Relaxed structures: MoS2

In MoS2, one Mo atom in 8 was replaced by La, Gd or Er. All runs used one cell of 24 atoms, in which the atoms and the lattice relaxed.

MoS2 (P63/mmc), relaxed in vdW-DF-C09 (SIESTA):
{"group": "P6_3/mmc", "cell": {"a": 3.153, "c": 12.106}, "sites": [["Mo", "2c", "1/3", "2/3", 0.25], ["S", "4f", "1/3", "2/3", 0.6197]]}

La substituting for Mo in MoS2 (P63/mmc), 1 in 8, spin-polarized, relaxed in rVV10 (our DFT code):
{"group": "P-6m2", "cell": {"a": 6.674, "c": 12.256}, "sites": [["La", "1a", 0, 0, 0], ["Mo", "1f", "2/3", "1/3", 0.5], ["Mo", "3j", 0.0122, 0.5061, 0], ["Mo", "3k", 0.1667, 0.3334, 0.5], ["S", "2g", 0, 0, 0.3745], ["S", "2i", "2/3", "1/3", 0.122], ["S", "6n", 0.1851, 0.3702, 0.1354], ["S", "6n", 0.5001, 0.0003, 0.3746]]}

La substituting for Mo in MoS2 (P63/mmc), 1 in 8, spin-polarized, relaxed in r2SCAN+D3(BJ) (our DFT code) (doubtful):
{"group": "P-6m2", "cell": {"a": 6.573, "c": 12.26}, "sites": [["La", "1a", 0, 0, 0], ["Mo", "1f", "2/3", "1/3", 0.5], ["Mo", "3j", 0.0138, 0.5069, 0], ["Mo", "3k", 0.1667, 0.3334, 0.5], ["S", "2g", 0, 0, 0.3762], ["S", "2i", "2/3", "1/3", 0.1204], ["S", "6n", 0.1855, 0.371, 0.1347], ["S", "6n", 0.5002, 0.0003, 0.3763]]}

La substituting for Mo in MoS2 (P63/mmc), 1 in 8, spin-polarized, relaxed in vdW-DF-C09 (SIESTA) (doubtful):
{"group": "P-6m2", "cell": {"a": 6.498, "c": 12.011}, "sites": [["La", "1a", 0, 0, 0], ["Mo", "1f", "2/3", "1/3", 0.5], ["Mo", "3j", 0.0092, 0.5046, 0], ["Mo", "3k", 0.1667, 0.3334, 0.5], ["S", "2g", 0, 0, 0.3713], ["S", "2i", "2/3", "1/3", 0.1252], ["S", "6n", 0.185, 0.37, 0.1396], ["S", "6n", 0.5003, 0.0005, 0.3714]]}

Gd substituting for Mo in MoS2 (P63/mmc), 1 in 8, spin-polarized, relaxed in rVV10 (our DFT code):
{"group": "P-6m2", "cell": {"a": 6.607, "c": 12.29}, "sites": [["Gd", "1a", 0, 0, 0], ["Mo", "1f", "2/3", "1/3", 0.5], ["Mo", "3j", 0.0127, 0.5064, 0], ["Mo", "3k", 0.1667, 0.3334, 0.5], ["S", "2g", 0, 0, 0.3741], ["S", "2i", "2/3", "1/3", 0.1221], ["S", "6n", 0.1793, 0.3586, 0.1339], ["S", "6n", 0.5001, 0.0001, 0.3741]]}

Er substituting for Mo in MoS2 (P63/mmc), 1 in 8, spin-polarized, relaxed in rVV10 (our DFT code):
{"group": "P-6m2", "cell": {"a": 6.578, "c": 12.296}, "sites": [["Er", "1a", 0, 0, 0], ["Mo", "1f", "2/3", "1/3", 0.5], ["Mo", "3j", 0.012, 0.506, 0], ["Mo", "3k", 0.1667, 0.3334, 0.5], ["S", "2g", 0, 0, 0.3738], ["S", "2i", "2/3", "1/3", 0.1227], ["S", "6n", 0.1773, 0.3546, 0.1332], ["S", "6n", 0.5, 0.0001, 0.3738]]}
